Relaxed structures: Ni4Cu5Sn3

Biaxial strain was applied to Ni4Cu5Sn3 in the (11-20) plane. Positive strain is tensile. Indices refer to the conventional cell of the ordered crystal (P3m1). On the cubic axes of the simpler crystal in which Cu and Ni aren't told apart, (11-20) is of the type {110}. The atoms and the rest of the lattice relaxed, so that the only stress is the imposed one.

Ni4Cu5Sn3 (P3m1), unstable to distortion according to a learned potential, relaxed in r2SCAN+rVV10:
{"group": "P3m1", "cell": {"a": 4.205, "c": 10.291}, "sites": [["Cu", "1a", 0, 0, 0.2507], ["Cu", "1b", "1/3", "2/3", 0.1628], ["Cu", "1b", "1/3", "2/3", 0.9105], ["Cu", "1c", "2/3", "1/3", 0.5893], ["Cu", "1c", "2/3", "1/3", 0.8371], ["Ni", "1a", 0, 0, 0.5004], ["Ni", "1a", 0, 0, 0.7502], ["Ni", "1b", "1/3", "2/3", 0.4104], ["Ni", "1c", "2/3", "1/3", 0.0888], ["Sn", "1a", 0, 0, 0.0004], ["Sn", "1b", "1/3", "2/3", 0.6588], ["Sn", "1c", "2/3", "1/3", 0.3406]]}

Ni4Cu5Sn3 (P3m1), -0.5% biaxial strain in the (11-20) plane, relaxed in r2SCAN:
{"group": "Cm", "cell": {"a": 7.277, "b": 4.244, "c": 10.281, "beta": 90.0}, "sites": [["Cu", "2a", 0.0009, 0, 0.251], ["Cu", "2a", 0.1667, 0.5, 0.8372], ["Cu", "2a", 0.1676, 0.5, 0.5897], ["Cu", "2a", 0.3331, 0, 0.1627], ["Cu", "2a", 0.3338, 0, 0.9109], ["Ni", "2a", 0.166, 0.5, 0.0885], ["Ni", "2a", 0.3326, 0, 0.4102], ["Ni", "2a", 0.4995, 0.5, 0.7498], ["Ni", "2a", 0.5, 0.5, 0.5003], ["Sn", "2a", 0.1668, 0.5, 0.3405], ["Sn", "2a", 0.3332, 0, 0.6588], ["Sn", "2a", 0.4998, 0.5, 0.0003]]}

Ni4Cu5Sn3 (P3m1), -0.5% biaxial strain in the (11-20) plane, relaxed in PBEsol:
{"group": "Cm", "cell": {"a": 7.25, "b": 4.228, "c": 10.24, "beta": 90.0}, "sites": [["Cu", "2a", 0.0008, 0, 0.251], ["Cu", "2a", 0.1668, 0.5, 0.8376], ["Cu", "2a", 0.1676, 0.5, 0.5901], ["Cu", "2a", 0.3331, 0, 0.1623], ["Cu", "2a", 0.3338, 0, 0.9105], ["Ni", "2a", 0.166, 0.5, 0.0888], ["Ni", "2a", 0.3325, 0, 0.4095], ["Ni", "2a", 0.4995, 0.5, 0.7501], ["Ni", "2a", 0.5, 0.5, 0.5004], ["Sn", "2a", 0.1668, 0.5, 0.3408], ["Sn", "2a", 0.3333, 0, 0.6585], ["Sn", "2a", 0.4998, 0.5, 0.0004]]}

Ni4Cu5Sn3 (P3m1), -0.5% biaxial strain in the (11-20) plane, relaxed in HSE06:
{"group": "Cm", "cell": {"a": 7.307, "b": 4.26, "c": 10.322, "beta": 90.0}, "sites": [["Cu", "2a", 0.0009, 0, 0.2514], ["Cu", "2a", 0.1666, 0.5, 0.8378], ["Cu", "2a", 0.1672, 0.5, 0.5901], ["Cu", "2a", 0.3332, 0, 0.1619], ["Cu", "2a", 0.3337, 0, 0.9099], ["Ni", "2a", 0.1662, 0.5, 0.0892], ["Ni", "2a", 0.333, 0, 0.4097], ["Ni", "2a", 0.4995, 0.5, 0.75], ["Ni", "2a", 0.4999, 0.5, 0.5005], ["Sn", "2a", 0.167, 0.5, 0.3419], ["Sn", "2a", 0.3329, 0, 0.6571], ["Sn", "2a", 0.4998, 0.5, 0.0005]]}

Ni4Cu5Sn3 (P3m1), +0.5% biaxial strain in the (11-20) plane, relaxed in r2SCAN:
{"group": "Cm", "cell": {"a": 7.35, "b": 4.202, "c": 10.385, "beta": 90.0}, "sites": [["Cu", "2a", 0.0009, 0, 0.7496], ["Cu", "2a", 0.1664, 0.5, 0.8372], ["Cu", "2a", 0.1671, 0.5, 0.0901], ["Cu", "2a", 0.3334, 0, 0.1627], ["Cu", "2a", 0.3343, 0, 0.411], ["Ni", "2a", 0.1659, 0.5, 0.5893], ["Ni", "2a", 0.3327, 0, 0.9106], ["Ni", "2a", 0.4995, 0.5, 0.2497], ["Ni", "2a", 0.5, 0.5, 0.4996], ["Sn", "2a", 0.1666, 0.5, 0.3413], ["Sn", "2a", 0.3334, 0, 0.6592], ["Sn", "2a", 0.4998, 0.5, 0.9996]]}

Ni4Cu5Sn3 (P3m1), +0.5% biaxial strain in the (11-20) plane, relaxed in PBEsol:
{"group": "Cm", "cell": {"a": 7.323, "b": 4.186, "c": 10.343, "beta": 90.0}, "sites": [["Cu", "2a", 0.0008, 0, 0.7496], ["Cu", "2a", 0.1664, 0.5, 0.8375], ["Cu", "2a", 0.1671, 0.5, 0.0904], ["Cu", "2a", 0.3334, 0, 0.1624], ["Cu", "2a", 0.3343, 0, 0.4106], ["Ni", "2a", 0, 0, 0.4996], ["Ni", "2a", 0.1658, 0.5, 0.5899], ["Ni", "2a", 0.3327, 0, 0.9103], ["Ni", "2a", 0.4996, 0.5, 0.2494], ["Sn", "2a", 0.1666, 0.5, 0.3416], ["Sn", "2a", 0.3334, 0, 0.659], ["Sn", "2a", 0.4998, 0.5, 0.9996]]}

Ni4Cu5Sn3 (P3m1), +0.5% biaxial strain in the (11-20) plane, relaxed in HSE06:
{"group": "Cm", "cell": {"a": 7.381, "b": 4.22, "c": 10.426, "beta": 90.0}, "sites": [["Cu", "2a", 0.0009, 0, 0.7491], ["Cu", "2a", 0.1665, 0.5, 0.838], ["Cu", "2a", 0.167, 0.5, 0.0909], ["Cu", "2a", 0.3333, 0, 0.1622], ["Cu", "2a", 0.3339, 0, 0.4105], ["Ni", "2a", 0.1663, 0.5, 0.5898], ["Ni", "2a", 0.333, 0, 0.9102], ["Ni", "2a", 0.4995, 0.5, 0.2497], ["Ni", "2a", 0.4999, 0.5, 0.4995], ["Sn", "2a", 0.1662, 0.5, 0.343], ["Sn", "2a", 0.3337, 0, 0.6578], ["Sn", "2a", 0.4998, 0.5, 0.9994]]}

Ni4Cu5Sn3 (P3m1), +1% biaxial strain in the (11-20) plane, relaxed in r2SCAN:
{"group": "Cm", "cell": {"a": 7.387, "b": 4.182, "c": 10.436, "beta": 90.0}, "sites": [["Cu", "2a", 0.0017, 0, 0.7499], ["Cu", "2a", 0.1661, 0.5, 0.8372], ["Cu", "2a", 0.1676, 0.5, 0.0906], ["Cu", "2a", 0.3335, 0, 0.1627], ["Cu", "2a", 0.3353, 0, 0.4113], ["Ni", "2a", 0.165, 0.5, 0.589], ["Ni", "2a", 0.3321, 0, 0.9102], ["Ni", "2a", 0.4991, 0.5, 0.2495], ["Ni", "2a", 0.5, 0.5, 0.4996], ["Sn", "2a", 0.1665, 0.5, 0.3413], ["Sn", "2a", 0.3335, 0, 0.6591], ["Sn", "2a", 0.4996, 0.5, 0.9996]]}

Ni4Cu5Sn3 (P3m1), +1% biaxial strain in the (11-20) plane, relaxed in PBEsol:
{"group": "Cm", "cell": {"a": 7.359, "b": 4.166, "c": 10.395, "beta": 90.0}, "sites": [["Cu", "2a", 0.0016, 0, 0.7499], ["Cu", "2a", 0.1661, 0.5, 0.8375], ["Cu", "2a", 0.1676, 0.5, 0.0908], ["Cu", "2a", 0.3336, 0, 0.1624], ["Cu", "2a", 0.3354, 0, 0.4109], ["Ni", "2a", 0, 0, 0.4995], ["Ni", "2a", 0.1649, 0.5, 0.5897], ["Ni", "2a", 0.3321, 0, 0.9099], ["Ni", "2a", 0.4991, 0.5, 0.2492], ["Sn", "2a", 0.1666, 0.5, 0.3416], ["Sn", "2a", 0.3334, 0, 0.6589], ["Sn", "2a", 0.4996, 0.5, 0.9995]]}

Ni4Cu5Sn3 (P3m1), +1% biaxial strain in the (11-20) plane, relaxed in r2SCAN+rVV10:
{"group": "Cm", "cell": {"a": 7.357, "b": 4.166, "c": 10.393, "beta": 90.0}, "sites": [["Cu", "2a", 0.0016, 0, 0.7498], ["Cu", "2a", 0.1662, 0.5, 0.8371], ["Cu", "2a", 0.1676, 0.5, 0.0904], ["Cu", "2a", 0.3335, 0, 0.1628], ["Cu", "2a", 0.3352, 0, 0.4114], ["Ni", "2a", 0.1651, 0.5, 0.5891], ["Ni", "2a", 0.3321, 0, 0.9104], ["Ni", "2a", 0.4991, 0.5, 0.2494], ["Ni", "2a", 0.5, 0.5, 0.4996], ["Sn", "2a", 0.1665, 0.5, 0.3413], ["Sn", "2a", 0.3335, 0, 0.6592], ["Sn", "2a", 0.4996, 0.5, 0.9996]]}

Ni4Cu5Sn3 (P3m1), +1% biaxial strain in the (11-20) plane, relaxed in HSE06:
{"group": "Cm", "cell": {"a": 7.417, "b": 4.201, "c": 10.478, "beta": 90.0}, "sites": [["Cu", "2a", 0.0018, 0, 0.7493], ["Cu", "2a", 0.1664, 0.5, 0.8379], ["Cu", "2a", 0.1673, 0.5, 0.0913], ["Cu", "2a", 0.3333, 0, 0.1622], ["Cu", "2a", 0.3345, 0, 0.4108], ["Ni", "2a", 0.1658, 0.5, 0.5896], ["Ni", "2a", 0.3326, 0, 0.9099], ["Ni", "2a", 0.499, 0.5, 0.2495], ["Ni", "2a", 0.4997, 0.5, 0.4994], ["Sn", "2a", 0.1658, 0.5, 0.343], ["Sn", "2a", 0.334, 0, 0.6577], ["Sn", "2a", 0.4996, 0.5, 0.9993]]}

Ni4Cu5Sn3 (P3m1), +1% biaxial strain in the (11-20) plane, other dimensions held, relaxed in r2SCAN:
{"group": "Cm", "cell": {"a": 7.387, "b": 4.223, "c": 10.436, "beta": 90.0}, "sites": [["Cu", "2a", 0.0009, 0, 0.7495], ["Cu", "2a", 0.1664, 0.5, 0.8375], ["Cu", "2a", 0.1671, 0.5, 0.0905], ["Cu", "2a", 0.3334, 0, 0.1625], ["Cu", "2a", 0.3343, 0, 0.4107], ["Ni", "2a", 0.1658, 0.5, 0.5896], ["Ni", "2a", 0.3327, 0, 0.9103], ["Ni", "2a", 0.4995, 0.5, 0.2497], ["Ni", "2a", 0.5, 0.5, 0.4996], ["Sn", "2a", 0.1666, 0.5, 0.3416], ["Sn", "2a", 0.3334, 0, 0.6589], ["Sn", "2a", 0.4998, 0.5, 0.9996]]}

Ni4Cu5Sn3 (P3m1), +1% biaxial strain in the (11-20) plane, other dimensions held, relaxed in PBEsol:
{"group": "Cm", "cell": {"a": 7.359, "b": 4.207, "c": 10.395, "beta": 90.0}, "sites": [["Cu", "2a", 0.0008, 0, 0.7495], ["Cu", "2a", 0.1663, 0.5, 0.8378], ["Cu", "2a", 0.1671, 0.5, 0.0908], ["Cu", "2a", 0.3335, 0, 0.1622], ["Cu", "2a", 0.3344, 0, 0.4103], ["Ni", "2a", 0, 0, 0.4995], ["Ni", "2a", 0.1657, 0.5, 0.5903], ["Ni", "2a", 0.3327, 0, 0.91], ["Ni", "2a", 0.4996, 0.5, 0.2494], ["Sn", "2a", 0.1667, 0.5, 0.342], ["Sn", "2a", 0.3334, 0, 0.6587], ["Sn", "2a", 0.4998, 0.5, 0.9995]]}

Ni4Cu5Sn3 (P3m1), +1% biaxial strain in the (11-20) plane, other dimensions held, relaxed in HSE06:
{"group": "Cm", "cell": {"a": 7.417, "b": 4.24, "c": 10.478, "beta": 90.0}, "sites": [["Cu", "2a", 0.001, 0, 0.749], ["Cu", "2a", 0.1665, 0.5, 0.8382], ["Cu", "2a", 0.167, 0.5, 0.0913], ["Cu", "2a", 0.3333, 0, 0.162], ["Cu", "2a", 0.3339, 0, 0.4102], ["Ni", "2a", 0.1662, 0.5, 0.59], ["Ni", "2a", 0.333, 0, 0.9099], ["Ni", "2a", 0.4995, 0.5, 0.2497], ["Ni", "2a", 0.4998, 0.5, 0.4994], ["Sn", "2a", 0.1662, 0.5, 0.3433], ["Sn", "2a", 0.3337, 0, 0.6575], ["Sn", "2a", 0.4998, 0.5, 0.9993]]}
